Relaxed structures: MgPb2TeO6

In MgPb2TeO6, every Pb atom was replaced by Ge, Sr or Ba. Each began in the structure of MgPb2TeO6, and the atoms and the lattice relaxed within its symmetry.

MgPb2TeO6 (Fm-3m), unstable to distortion according to a learned potential, relaxed in LAK (VASP):
{"group": "Fm-3m", "cell": {"a": 8.049}, "sites": [["Mg", "4a", 0, 0, 0], ["O", "24e", 0, 0, 0.2601], ["Pb", "8c", 0.25, 0.25, 0.25], ["Te", "4b", 0, 0, 0.5]]}

MgGe2TeO6 (Fm-3m), unstable to distortion according to a learned potential, relaxed in LAK (VASP):
{"group": "Fm-3m", "cell": {"a": 7.842}, "sites": [["Ge", "8c", 0.25, 0.25, 0.25], ["Mg", "4a", 0, 0, 0], ["O", "24e", 0, 0, 0.2571], ["Te", "4b", 0, 0, 0.5]]}

MgSr2TeO6 (Fm-3m), unstable to distortion according to a learned potential, relaxed in PBE (VASP):
{"group": "Fm-3m", "cell": {"a": 8.014}, "sites": [["Mg", "4a", 0, 0, 0], ["O", "24e", 0, 0, 0.2581], ["Sr", "8c", 0.25, 0.25, 0.25], ["Te", "4b", 0, 0, 0.5]]}

MgSr2TeO6 (Fm-3m), unstable to distortion according to a learned potential, relaxed in LAK (VASP):
{"group": "Fm-3m", "cell": {"a": 7.953}, "sites": [["Mg", "4a", 0, 0, 0], ["O", "24e", 0, 0, 0.2587], ["Sr", "8c", 0.25, 0.25, 0.25], ["Te", "4b", 0, 0, 0.5]]}

MgBa2TeO6 (Fm-3m), relaxed in LAK (VASP):
{"group": "Fm-3m", "cell": {"a": 8.189}, "sites": [["Ba", "8c", 0.25, 0.25, 0.25], ["Mg", "4a", 0, 0, 0], ["O", "24e", 0, 0, 0.2622], ["Te", "4b", 0, 0, 0.5]]}

MgBa2TeO6 (Fm-3m), held on the lattice of MgPb2TeO6, relaxed in PBE (VASP):
{"group": "Fm-3m", "cell": {"a": 8.073}, "sites": [["Ba", "8c", 0.25, 0.25, 0.25], ["Mg", "4a", 0, 0, 0], ["O", "24e", 0, 0, 0.2591], ["Te", "4b", 0, 0, 0.5]]}

MgBa2TeO6 (Fm-3m), held on the lattice of MgPb2TeO6, relaxed in LAK (VASP):
{"group": "Fm-3m", "cell": {"a": 8.049}, "sites": [["Ba", "8c", 0.25, 0.25, 0.25], ["Mg", "4a", 0, 0, 0], ["O", "24e", 0, 0, 0.2604], ["Te", "4b", 0, 0, 0.5]]}
